Crystal record: WCSe (Pmn21)

The starting structure is that of CrSb2 (Pnnm), with Cr replaced by W and Sb replaced by equal parts of C and Se in one ordered arrangement.

We optimised the atoms and lattice with plane-wave PBE+D3(BJ) in GPAW, keeping the symmetry.

Computing times, on virtual CPUs of a shared server
Method | k-points | One run
PBE+D3(BJ) (GPAW) | 12×6×8 | 2.4 min on 2 CPUs
One run is the wall time to compute the 6-atom cell from scratch, at fixed geometry with those k-points, plus any analysis of its bands, orbitals and charges, which differs between methods.

The density of states is a broadened average over interpolated bands, and can be 20% or more from the value at the Fermi level itself. The formation energy's elemental references include diamond-cubic C.

The crystal is orthorhombic (Pmn21). Its primitive cell in JSON:
{"lattice_angstrom": [[3.1661, 0.0, 0.0], [0.0, 6.3303, 0.0], [0.0, 0.0, 4.5298]], "species": ["C", "C", "Se", "Se", "W", "W"], "fractional": [[0.0, 0.177, 0.7975], [0.5, 0.823, 0.2975], [0.5, 0.6739, 0.6886], [0.0, 0.3261, 0.1886], [0.0, 0.8908, 0.0139], [0.5, 0.1092, 0.5139]]}

Formation energy (eV/atom): PBE+D3(BJ) gives 0.459
Volume per atom (Å³): PBE+D3(BJ) gives 15.13
Density of states at E_F (states/eV per atom): PBE+D3(BJ) gives 0.34

It has no band gap in PBE+D3(BJ), and the states at the Fermi level are mainly W d.

In PBE+D3(BJ) it is unstable against its elements.